Computed properties of RbNaLi2O2 (Pmn21)

RbNaLi2O2 was modelled from RbLiO (Pnma) by replacing 50% of the Rb by Na in an ordered pattern.

How was it computed?
The geometry is from PBEsol (VASP, 520 eV cutoff) under symmetry constraints. Single-point runs followed with the hybrid HSEsol (VASP) and r2SCAN (GPAW). Values from the machine-learned potential SevenNet-0 follow a separate relaxation.

Computing times, on virtual CPUs of a shared server
Method | k-points | One run
PBEsol (VASP) | 4×8×3 | not given
r2SCAN (GPAW) | 4×8×3 | 6.1 min on 6 CPUs
HSEsol (VASP) | 3×4×2 | not given
SevenNet-0 | n/a | under 1 s on 1 CPU
One run is the wall time to compute the 12-atom cell from scratch, at fixed geometry with those k-points, plus any analysis of its bands, orbitals and charges, which differs between methods.

Where are the atoms?
data_RbNaLi2O2
_symmetry_space_group_name_H-M 'Pmn21'
_symmetry_Int_Tables_number 31
_cell_length_a 3.439
_cell_length_b 6.106
_cell_length_c 8.975
_cell_angle_alpha 90
_cell_angle_beta 90
_cell_angle_gamma 90
loop_
_atom_site_label
_atom_site_fract_x
_atom_site_fract_y
_atom_site_fract_z
Li1 0 0.8763 0.4728
Li2 0 0.3364 0.009
O1 0 0.0237 0.0005
O2 0 0.5536 0.4535
Rb1 0 0.2304 0.6854
Na1 0 0.7001 0.8788

What does the calculation predict?
Property | Method and value
Band gap (eV) | PBEsol gives 1.64, HSEsol gives 2.97, r2SCAN gives 2.09
Formation energy (eV/atom) | PBEsol gives −1.435, SevenNet-0 gives −1.403
Volume per atom (Å³) | PBEsol gives 15.70, SevenNet-0 gives 17.03
Mean static permittivity | PBEsol gives 8.4
Bulk modulus (GPa) | PBEsol gives 26, SevenNet-0 gives 29
Harmonic-mean electron mass (m_e) | PBEsol gives 0.454
Harmonic-mean hole mass (m_e) | PBEsol gives 1.80

In PBEsol the gap is direct; the valence edge is mainly O p. Local-orbital PBE in the program CP2K has no result, as it failed a test of convergence.

What is known of its stability?
At 0 K, PBEsol finds no imaginary vibration at the zone centre.